Relaxed structures: Y2AgCu3

In Y2AgCu3, every Ag atom was replaced by Cd, In or Au. Each began in the structure of Y2AgCu3, and the atoms and the lattice relaxed within its symmetry.

Y2AgCu3 (P4mm), relaxed in PBEsol:
{"group": "P4mm", "cell": {"a": 3.476, "c": 8.877}, "sites": [["Ag", "1b", 0.5, 0.5, 0.8063], ["Cu", "1a", 0, 0, 0.3102], ["Cu", "1a", 0, 0, 0.6595], ["Cu", "1b", 0.5, 0.5, 0.1713], ["Y", "1a", 0, 0, 0.9992], ["Y", "1b", 0.5, 0.5, 0.4817]]}

Y2CdCu3 (P4mm), relaxed in PBEsol:
{"group": "P4mm", "cell": {"a": 3.438, "c": 9.367}, "sites": [["Cd", "1b", 0.5, 0.5, 0.799], ["Cu", "1a", 0, 0, 0.304], ["Cu", "1a", 0, 0, 0.6557], ["Cu", "1b", 0.5, 0.5, 0.1826], ["Y", "1a", 0, 0, 0.0113], ["Y", "1b", 0.5, 0.5, 0.4757]]}

Y2InCu3 (P4mm), relaxed in PBEsol:
{"group": "P4mm", "cell": {"a": 3.309, "c": 10.246}, "sites": [["Cu", "1a", 0, 0, 0.2978], ["Cu", "1a", 0, 0, 0.6476], ["Cu", "1b", 0.5, 0.5, 0.1954], ["In", "1b", 0.5, 0.5, 0.7938], ["Y", "1a", 0, 0, 0.0224], ["Y", "1b", 0.5, 0.5, 0.4712]]}

Y2AuCu3 (P4mm), relaxed in PBEsol:
{"group": "P4mm", "cell": {"a": 3.499, "c": 8.749}, "sites": [["Au", "1b", 0.5, 0.5, 0.813], ["Cu", "1a", 0, 0, 0.3108], ["Cu", "1a", 0, 0, 0.6573], ["Cu", "1b", 0.5, 0.5, 0.1706], ["Y", "1a", 0, 0, 0.9938], ["Y", "1b", 0.5, 0.5, 0.4829]]}

Y2InCu3 (P4mm), held on the lattice of Y2AgCu3, relaxed in r2SCAN:
{"group": "P4mm", "cell": {"a": 3.513, "c": 8.953}, "sites": [["Cu", "1a", 0, 0, 0.3141], ["Cu", "1a", 0, 0, 0.6511], ["Cu", "1b", 0.5, 0.5, 0.1756], ["In", "1b", 0.5, 0.5, 0.8022], ["Y", "1a", 0, 0, 0.0157], ["Y", "1b", 0.5, 0.5, 0.4695]]}

Y2InCu3 (P4mm), held on the lattice of Y2AgCu3, relaxed in PBEsol:
{"group": "P4mm", "cell": {"a": 3.476, "c": 8.877}, "sites": [["Cu", "1a", 0, 0, 0.3135], ["Cu", "1a", 0, 0, 0.6504], ["Cu", "1b", 0.5, 0.5, 0.1764], ["In", "1b", 0.5, 0.5, 0.803], ["Y", "1a", 0, 0, 0.0142], ["Y", "1b", 0.5, 0.5, 0.4707]]}
